Relaxed structures: ZrO2

One point defect at a time was put into ZrO2: O vacancy (3-fold site); O vacancy (4-fold site); Zr vacancy. The perfect cell has 24 atoms. Its lattice was held, and the atoms relaxed.

A neutral Zr vacancy in ZrO2 (P21/c), 24-atom cell, spin-polarized, relaxed in PBE (VASP):
23
Lattice="4.3003 0 5.2947 -5.1916 5.2446 0.0109 -5.1916 -5.2446 0.0109" pbc="T T T"
O -8.172 -1.389 0.064
O -2.342 1.343 0.059
O -7.659 1.442 0.217
O -5.535 -1.078 0.865
O -0.507 -0.841 0.875
Zr -9.106 0.236 1.142
Zr -3.892 0.231 1.133
Zr -1.717 -2.394 1.531
Zr -1.816 2.845 1.542
O -5.203 -3.444 1.79
O -5.252 1.617 1.82
O -3.336 -1.327 2.404
O -2.857 1.37 2.625
O -3.324 4.015 2.604
O -2.827 -3.946 2.773
O -0.945 3.555 3.458
O -0.96 -2.043 3.602
Zr -4.288 -2.605 3.737
Zr -4.239 2.321 3.819
Zr 3.003 -0.187 4.165
O -5.621 0.908 4.478
O -0.075 0.925 4.455
O 1.511 -1.325 5.151
